Relaxed structures: Co6AlGe

One point defect at a time was put into Co6AlGe: Ge-on-Al antisite; Co vacancy (site 2 of 3); Co vacancy (site 3 of 3). The perfect cell has 32 atoms. Its lattice was held, and the atoms relaxed.

Co6AlGe (P4/mmm), spin-polarized, relaxed in PBEsol:
{"group": "P4/mmm", "cell": {"a": 3.961, "c": 5.608}, "sites": [["Al", "1b", 0, 0, 0.5], ["Co", "1a", 0, 0, 0], ["Co", "1d", 0.5, 0.5, 0.5], ["Co", "4i", 0, 0.5, 0.2466], ["Ge", "1c", 0.5, 0.5, 0]]}

A neutral Ge-on-Al antisite in Co6AlGe (P4/mmm), 32-atom cell, spin-polarized, relaxed in PBEsol:
{"group": "I4/mmm", "cell": {"a": 7.923, "c": 11.217}, "sites": [["Al", "2b", 0, 0, 0.5], ["Al", "4c", 0, 0.5, 0], ["Co", "4d", 0, 0.5, 0.25], ["Co", "4e", 0, 0, 0.2546], ["Co", "8h", 0.2452, 0.2452, 0.5], ["Co", "16n", 0, 0.2465, 0.1249], ["Co", "16n", 0, 0.2519, 0.3723], ["Ge", "2a", 0, 0, 0], ["Ge", "8f", 0.25, 0.25, 0.25]]}

A neutral Co vacancy (site 2 of 3) in Co6AlGe (P4/mmm), 32-atom cell, spin-polarized, relaxed in PBEsol:
{"group": "I4/mmm", "cell": {"a": 7.923, "c": 11.217}, "sites": [["Al", "8h", 0.2482, 0.2482, 0.5], ["Co", "2a", 0, 0, 0], ["Co", "4c", 0, 0.5, 0], ["Co", "8f", 0.25, 0.25, 0.25], ["Co", "16n", 0, 0.248, 0.1269], ["Co", "16n", 0, 0.2532, 0.3729], ["Ge", "4d", 0, 0.5, 0.25], ["Ge", "4e", 0, 0, 0.2567]]}

A neutral Co vacancy (site 3 of 3) in Co6AlGe (P4/mmm), 32-atom cell, spin-polarized, relaxed in PBEsol:
{"group": "Imm2", "cell": {"a": 7.923, "b": 7.923, "c": 11.217}, "sites": [["Al", "4c", 0.2319, 0, 0.4916], ["Al", "4c", 0.246, 0.5, 0.5012], ["Co", "2a", 0, 0, 0.1209], ["Co", "2a", 0, 0, 0.6319], ["Co", "2a", 0, 0, 0.8741], ["Co", "2b", 0, 0.5, 0.1258], ["Co", "2b", 0, 0.5, 0.3702], ["Co", "2b", 0, 0.5, 0.6298], ["Co", "2b", 0, 0.5, 0.8741], ["Co", "4c", 0.2375, 0, 0.2544], ["Co", "4c", 0.2459, 0.5, 0.2476], ["Co", "4d", 0, 0.2453, 0.4956], ["Co", "4d", 0, 0.2538, 0.0018], ["Co", "8e", 0.2444, 0.2451, 0.8731], ["Co", "8e", 0.2488, 0.2518, 0.1261], ["Ge", "4d", 0, 0.2298, 0.2606], ["Ge", "4d", 0, 0.2517, 0.7486]]}
